Monoclinic SnAl6 from first principles

This crystal was derived from GaAl6 (C2/m; itself made from Al by substitution) by replacing Ga by Sn.

Method
We optimised the atoms and lattice with plane-wave PBEsol in VASP, keeping the symmetry. For comparison we relaxed it with the machine-learned potential PET-OMat-S.

Computing times, on virtual CPUs of a shared server
Method | k-points | One run
PBEsol (VASP) | 13×13×4 | 64 s on 12 CPUs
PET-OMat-S | n/a | under 1 s on 1 CPU
One run is the wall time to compute the 7-atom cell from scratch, at fixed geometry with those k-points, plus any analysis of its bands, orbitals and charges, which differs between methods.

The density of states is a broadened average over interpolated bands, and can be 20% or more from the value at the Fermi level itself. A review of the runs doubts the density of states, as the k-mesh, or the interpolation on it, may be too coarse.

Structure
data_SnAl6
_symmetry_space_group_name_H-M 'C2/m'
_symmetry_Int_Tables_number 12
_cell_length_a 9.401
_cell_length_b 2.969
_cell_length_c 9.002
_cell_angle_alpha 90
_cell_angle_beta 95.04
_cell_angle_gamma 90
loop_
_atom_site_label
_atom_site_fract_x
_atom_site_fract_y
_atom_site_fract_z
Al1 0.0704 0 0.3045
Al2 0.3561 0 0.4319
Al3 0.7821 0 0.166
Sn1 0 0.5 0

Stability
At 0 K, PET-OMat-S finds no imaginary vibration in a supercell of 28 atoms. In PBEsol it is unstable against its elements.

Properties
Method | Formation energy (eV/atom) | Volume per atom (Å³) | Bulk modulus (GPa) | Density of states at E_F (states/eV per atom)
PBEsol | 0.072 | 17.88 | n/a | 0.44
PET-OMat-S | 0.079 | 18.60 | 61 | n/a

It has no band gap in PBEsol, and the states at the Fermi level are mainly Al p and Al s.